Relaxed structures: Pd3CuO6

One point defect at a time was put into Pd3CuO6: Cu vacancy; Cu-on-Pd antisite (site 1 of 3); H interstitial. The perfect cell has 40 atoms. Its lattice was held, and the atoms relaxed.

Pd3CuO6 (R3), relaxed in r2SCAN:
{"group": "R3", "cell": {"a": 5.169, "c": 14.048}, "sites": [["Cu", "3a", 0, 0, 0.0002], ["O", "9b", 0.0004, 0.3047, 0.3937], ["O", "9b", 0.0316, 0.6738, 0.5597], ["Pd", "3a", 0, 0, 0.2928], ["Pd", "3a", 0, 0, 0.4884], ["Pd", "3a", 0, 0, 0.7987]]}

Pd3CuO6 (R3), relaxed in PBEsol:
{"group": "R3", "cell": {"a": 5.156, "c": 13.961}, "sites": [["Cu", "3a", 0, 0, 0.0002], ["O", "9b", 0.0001, 0.3043, 0.3936], ["O", "9b", 0.033, 0.6744, 0.5601], ["Pd", "3a", 0, 0, 0.2924], ["Pd", "3a", 0, 0, 0.4887], ["Pd", "3a", 0, 0, 0.7982]]}

A neutral Cu vacancy in Pd3CuO6 (R3), 40-atom cell, relaxed in r2SCAN:
{"group": "R3", "cell": {"a": 10.338, "c": 14.048}, "sites": [["Cu", "9b", 0.0031, 0.5009, 0.9998], ["O", "9b", 0.0036, 0.3492, 0.6077], ["O", "9b", 0.0137, 0.6768, 0.4398], ["O", "9b", 0.0151, 0.1816, 0.4406], ["O", "9b", 0.0168, 0.829, 0.9366], ["O", "9b", 0.1531, 0.1512, 0.6067], ["O", "9b", 0.1587, 0.0057, 0.1089], ["O", "9b", 0.1646, 0.4844, 0.4414], ["O", "9b", 0.1682, 0.682, 0.9377], ["Pd", "3a", 0, 0, 0.1949], ["Pd", "3a", 0, 0, 0.5112], ["Pd", "3a", 0, 0, 0.7081], ["Pd", "9b", 0.0003, 0.4988, 0.5126], ["Pd", "9b", 0.0071, 0.504, 0.707], ["Pd", "9b", 0.1645, 0.8307, 0.5358]]}

A neutral Cu vacancy in Pd3CuO6 (R3), 40-atom cell, relaxed in PBEsol:
{"group": "R3", "cell": {"a": 10.312, "c": 13.961}, "sites": [["Cu", "9b", 0.0029, 0.5009, 0.0001], ["O", "9b", 0.0033, 0.3489, 0.6078], ["O", "9b", 0.0142, 0.6771, 0.4394], ["O", "9b", 0.0157, 0.1819, 0.4403], ["O", "9b", 0.0172, 0.8296, 0.9366], ["O", "9b", 0.153, 0.151, 0.607], ["O", "9b", 0.1587, 0.007, 0.1079], ["O", "9b", 0.1643, 0.4836, 0.4411], ["O", "9b", 0.168, 0.6816, 0.9379], ["Pd", "3a", 0, 0, 0.1953], ["Pd", "3a", 0, 0, 0.511], ["Pd", "3a", 0, 0, 0.7086], ["Pd", "9b", 0.0069, 0.5037, 0.7075], ["Pd", "9b", 0.1642, 0.8306, 0.5364], ["Pd", "9b", 0.1652, "1/3", 0.8456]]}

A neutral Cu-on-Pd antisite (site 1 of 3) in Pd3CuO6 (R3), 40-atom cell, relaxed in r2SCAN:
{"group": "R3", "cell": {"a": 10.338, "c": 14.048}, "sites": [["Cu", "3a", 0, 0, 0.01], ["Cu", "3a", 0, 0, 0.2073], ["Cu", "9b", 0.0043, 0.5043, 0.9973], ["O", "9b", 0.001, 0.152, 0.1089], ["O", "9b", 0.0015, 0.3474, 0.6055], ["O", "9b", 0.0127, 0.6755, 0.4409], ["O", "9b", 0.0153, 0.8361, 0.9397], ["O", "9b", 0.0173, 0.1802, 0.4387], ["O", "9b", 0.1534, 0.1524, 0.6054], ["O", "9b", 0.1632, 0.483, 0.4388], ["O", "9b", 0.1708, 0.6874, 0.9411], ["Pd", "3a", 0, 0, 0.5103], ["Pd", "3a", 0, 0, 0.7066], ["Pd", "9b", 0.0018, 0.4994, 0.7063], ["Pd", "9b", 0.1658, 0.8312, 0.5341], ["Pd", "9b", 0.1662, 0.3363, 0.8444]]}

A neutral Cu-on-Pd antisite (site 1 of 3) in Pd3CuO6 (R3), 40-atom cell, relaxed in PBEsol:
{"group": "R3", "cell": {"a": 10.312, "c": 13.961}, "sites": [["Cu", "3a", 0, 0, 0.0098], ["Cu", "3a", 0, 0, 0.2082], ["Cu", "9b", 0.004, 0.5041, 0.9974], ["O", "9b", 0.0011, 0.1516, 0.1089], ["O", "9b", 0.0013, 0.3475, 0.6058], ["O", "9b", 0.0138, 0.6761, 0.4403], ["O", "9b", 0.0156, 0.8362, 0.9397], ["O", "9b", 0.0178, 0.1804, 0.4384], ["O", "9b", 0.1533, 0.1522, 0.6055], ["O", "9b", 0.1627, 0.4823, 0.4384], ["O", "9b", 0.1704, 0.6872, 0.9412], ["Pd", "3a", 0, 0, 0.51], ["Pd", "3a", 0, 0, 0.707], ["Pd", "9b", 0.0018, 0.4995, 0.7067], ["Pd", "9b", 0.1658, 0.8314, 0.5346], ["Pd", "9b", 0.1662, 0.3362, 0.844]]}

A neutral H interstitial in Pd3CuO6 (R3), 40-atom cell, relaxed in r2SCAN:
41
Lattice="5.1692 2.9844 -4.6825 5.1692 -2.9844 4.6825 0 -5.9688 -4.6825" pbc="T T T"
O 5.984 -4.583 -6.188
O 6.137 -1.461 -6.164
O 3.33 -2.869 -6.147
Pd 5.157 -2.973 -5.219
H 8.724 -4.812 -4.904
Cu 5.152 -5.937 -4.662
Cu 2.571 -1.488 -4.608
Cu 7.734 -1.475 -4.642
O 9.293 -4.534 -4.144
O 6.93 -6.071 -3.798
O 1.85 -6.042 -3.818
O 4.367 -4.325 -3.798
O 1.52 -2.983 -3.788
O 6.728 -2.971 -3.792
O 4.368 -1.611 -3.803
O 6.94 0.165 -3.842
O 4.152 1.495 -3.847
Pd 7.705 -4.466 -2.758
Pd 2.563 -4.442 -2.794
Pd 5.164 0.02 -2.818
Pd 5.153 -2.963 -2.463
O 5.979 -7.582 -1.483
O 3.342 -5.836 -1.504
O 3.386 -3.1 -1.475
O 8.548 -3.126 -1.473
O 5.909 -1.355 -1.475
O 0.811 -1.316 -1.473
O 8.681 0.032 -1.546
O 3.608 0.077 -1.491
O 6.167 -4.388 -1.407
Pd 2.614 -1.45 -0.567
Pd 7.722 -1.487 -0.55
Pd 5.161 -5.948 -0.547
Cu 0.115 -0.12 -0.048
O 4.358 -4.598 0.874
O 6.964 -2.833 0.879
O 4.164 -1.491 0.857
Pd 5.16 -2.966 1.864
Pd 5.116 -5.957 2.233
Pd 2.568 -1.465 2.151
Pd 7.751 -1.469 2.194

A neutral H interstitial in Pd3CuO6 (R3), 40-atom cell, relaxed in PBEsol:
41
Lattice="5.156 2.9768 -4.6538 5.156 -2.9768 4.6538 0 -5.9536 -4.6538" pbc="T T T"
O 5.964 -4.573 -6.144
O 3.316 -2.853 -6.106
O 6.122 -1.446 -6.122
Pd 5.141 -2.961 -5.194
H 8.739 -4.879 -4.939
Cu 5.137 -5.921 -4.629
Cu 2.562 -1.483 -4.585
Cu 7.714 -1.469 -4.613
O 9.273 -4.525 -4.14
O 6.913 -6.058 -3.778
O 1.855 -6.023 -3.796
O 4.358 -4.309 -3.778
O 1.509 -2.97 -3.764
O 6.706 -2.958 -3.774
O 4.354 -1.608 -3.781
O 6.925 0.166 -3.82
O 4.136 1.491 -3.824
Pd 7.691 -4.451 -2.761
Pd 2.557 -4.422 -2.784
Pd 5.15 0.02 -2.807
Pd 5.14 -2.955 -2.442
O 5.965 -7.568 -1.462
O 3.324 -5.808 -1.487
O 3.378 -3.097 -1.457
O 8.523 -3.123 -1.464
O 0.81 -1.312 -1.466
O 5.888 -1.347 -1.458
O 3.606 0.082 -1.474
O 8.652 0.05 -1.518
O 6.158 -4.379 -1.394
Pd 2.612 -1.444 -0.569
Pd 5.142 -5.934 -0.549
Pd 7.698 -1.485 -0.549
Cu 0.126 -0.133 -0.019
O 4.346 -4.584 0.876
O 6.946 -2.829 0.877
O 4.151 -1.484 0.859
Pd 5.146 -2.955 1.857
Pd 2.556 -1.453 2.144
Pd 5.097 -5.94 2.222
Pd 7.729 -1.464 2.188
